Relaxed structures: BaCaZr2O6

Hydrostatic pressure was applied to BaCaZr2O6. The atoms and the lattice relaxed at each pressure.

BaCaZr2O6 (P4/mmm), at 2.5 GPa, relaxed in PBE (GPAW):
{"group": "P4/mmm", "cell": {"a": 4.154, "c": 8.303}, "sites": [["Ba", "1d", 0.5, 0.5, 0.5], ["Ca", "1c", 0.5, 0.5, 0], ["O", "1a", 0, 0, 0], ["O", "1b", 0, 0, 0.5], ["O", "4i", 0, 0.5, 0.2388], ["Zr", "2g", 0, 0, 0.2443]]}

BaCaZr2O6 (P4/mmm), at 5 GPa, relaxed in PBE (GPAW):
{"group": "P4/mmm", "cell": {"a": 4.134, "c": 8.261}, "sites": [["Ba", "1d", 0.5, 0.5, 0.5], ["Ca", "1c", 0.5, 0.5, 0], ["O", "1a", 0, 0, 0], ["O", "1b", 0, 0, 0.5], ["O", "4i", 0, 0.5, 0.2386], ["Zr", "2g", 0, 0, 0.2444]]}

BaCaZr2O6 (P4/mmm), at 10 GPa, relaxed in PBE (GPAW):
{"group": "P4/mmm", "cell": {"a": 4.096, "c": 8.186}, "sites": [["Ba", "1d", 0.5, 0.5, 0.5], ["Ca", "1c", 0.5, 0.5, 0], ["O", "1a", 0, 0, 0], ["O", "1b", 0, 0, 0.5], ["O", "4i", 0, 0.5, 0.2381], ["Zr", "2g", 0, 0, 0.2446]]}
